Computed properties of CsKWO2F4 (Cm)

This crystal was modelled from Cs2WO2F4 (C2/m) by replacing 50% of the Cs by K in an ordered pattern.

How was it computed?
Structure relaxed by r2SCAN in our DFT code. Also run on that structure: the hybrid HSE06 (VASP). Relaxed separately: PBEsol (our DFT code).

Computing times, on virtual CPUs of a shared AMD EPYC server
Method | k-points | One run
r2SCAN (our DFT code) | 5×5×6 | 1.7 min on 1 CPU
PBEsol (our DFT code) | 5×5×6 | 56 s on 1 CPU
r2SCAN+D3(BJ)-ATM (our DFT code) | 5×5×6 | 57 s on 1 CPU
SCAN+rVV10 (VASP) | 5×5×6 | not given
ωB97X (VASP) | 3×3×3 | not given
HSE06 (VASP) | 3×3×3 | not given
One run is the wall time to compute the 9-atom cell from scratch, at fixed geometry with those k-points, plus any analysis of its bands, orbitals and charges, which differs between methods.

Spin-orbit coupling is left out of the properties listed below, though the crystal holds W.

Where are the atoms?
The crystal is monoclinic (Cm). Its primitive cell in fractional coordinates:
a, b, c = 6.225, 6.225, 4.973 Å; α, β, γ = 88.76°, 88.76°, 57.25°
O 0.1565 0.1565 0.0902
O 0.8663 0.8663 0.7923
F 0.7819 0.3105 0.7925
F 0.1502 0.7221 0.2585
F 0.7221 0.1502 0.2585
F 0.3105 0.7819 0.7925
K 0.3408 0.3408 0.7032
Cs 0.6743 0.6743 0.3108
W 0.9974 0.9974 0.0014

What does the calculation predict?
Band gap (eV): r2SCAN gives 3.29, HSE06 gives 4.58, PBEsol gives 2.84
Formation energy (eV/atom): r2SCAN gives −2.747, PBEsol gives −2.563
Volume per atom (Å³): r2SCAN gives 18.01, PBEsol gives 18.08
Mean static permittivity: r2SCAN gives 8.4, PBEsol gives 10.7

In r2SCAN the gap is nearly direct; the valence edge is mainly O p; the conduction edge is mainly W d and F p. ωB97X typically makes a semiconductor's gap 4.2 eV too wide. The hybrid ωB97X in the program VASP disagrees on the band gap, giving 9.87 eV.

What is known of its stability?
At 0 K, r2SCAN finds no imaginary vibration at the zone centre, though the machine-learned potential PET-MAD-S 1.6 finds it unstable, with imaginary vibration in a supercell of 72 atoms (down to 56i cm⁻¹). Its r2SCAN energy of mixing from Cs2WO2F4 and K2WO2F4 in the C2/m structure is +15 meV/atom.